Relaxed structures: TaNb2C3

In TaNb2C3, every Nb atom was replaced by Ti or Hf. Each began in the structure of TaNb2C3, and the atoms and the lattice relaxed within its symmetry.

TaNb2C3 (P-3m1), relaxed in AM05 (VASP):
{"group": "P-3m1", "cell": {"a": 3.149, "c": 7.721}, "sites": [["C", "1a", 0, 0, 0], ["C", "2d", "1/3", "2/3", 0.3367], ["Nb", "2d", "1/3", "2/3", 0.8339], ["Ta", "1b", 0, 0, 0.5]]}

TaTi2C3 (P-3m1), relaxed in AM05 (VASP):
{"group": "P-3m1", "cell": {"a": 3.077, "c": 7.501}, "sites": [["C", "1a", 0, 0, 0], ["C", "2d", "1/3", "2/3", 0.3293], ["Ta", "1b", 0, 0, 0.5], ["Ti", "2d", "1/3", "2/3", 0.8378]]}

TaTi2C3 (P-3m1), relaxed in PBE (SIESTA):
{"group": "P-3m1", "cell": {"a": 3.11, "c": 7.589}, "sites": [["C", "1a", 0, 0, 0], ["C", "2d", "1/3", "2/3", 0.3299], ["Ta", "1b", 0, 0, 0.5], ["Ti", "2d", "1/3", "2/3", 0.8379]]}

TaHf2C3 (P-3m1), relaxed in AM05 (VASP):
{"group": "P-3m1", "cell": {"a": 3.207, "c": 7.873}, "sites": [["C", "1a", 0, 0, 0], ["C", "2d", "1/3", "2/3", 0.341], ["Hf", "2d", "1/3", "2/3", 0.8313], ["Ta", "1b", 0, 0, 0.5]]}

TaHf2C3 (P-3m1), relaxed in r2SCAN (our DFT code):
{"group": "P-3m1", "cell": {"a": 3.232, "c": 7.938}, "sites": [["C", "1a", 0, 0, 0], ["C", "2d", "1/3", "2/3", 0.3415], ["Hf", "2d", "1/3", "2/3", 0.8314], ["Ta", "1b", 0, 0, 0.5]]}

TaHf2C3 (P-3m1), held on the lattice of TaNb2C3, relaxed in AM05 (VASP):
{"group": "P-3m1", "cell": {"a": 3.149, "c": 7.722}, "sites": [["C", "1a", 0, 0, 0], ["C", "2d", "1/3", "2/3", 0.3405], ["Hf", "2d", "1/3", "2/3", 0.8314], ["Ta", "1b", 0, 0, 0.5]]}

TaHf2C3 (P-3m1), held on the lattice of TaNb2C3, relaxed in r2SCAN (our DFT code):
{"group": "P-3m1", "cell": {"a": 3.163, "c": 7.759}, "sites": [["C", "1a", 0, 0, 0], ["C", "2d", "1/3", "2/3", 0.3408], ["Hf", "2d", "1/3", "2/3", 0.8315], ["Ta", "1b", 0, 0, 0.5]]}

TaHf2C3 (P-3m1), held on the lattice of TaNb2C3, relaxed in PBE (SIESTA):
{"group": "P-3m1", "cell": {"a": 3.172, "c": 7.777}, "sites": [["C", "1a", 0, 0, 0], ["C", "2d", "1/3", "2/3", 0.341], ["Hf", "2d", "1/3", "2/3", 0.8313], ["Ta", "1b", 0, 0, 0.5]]}
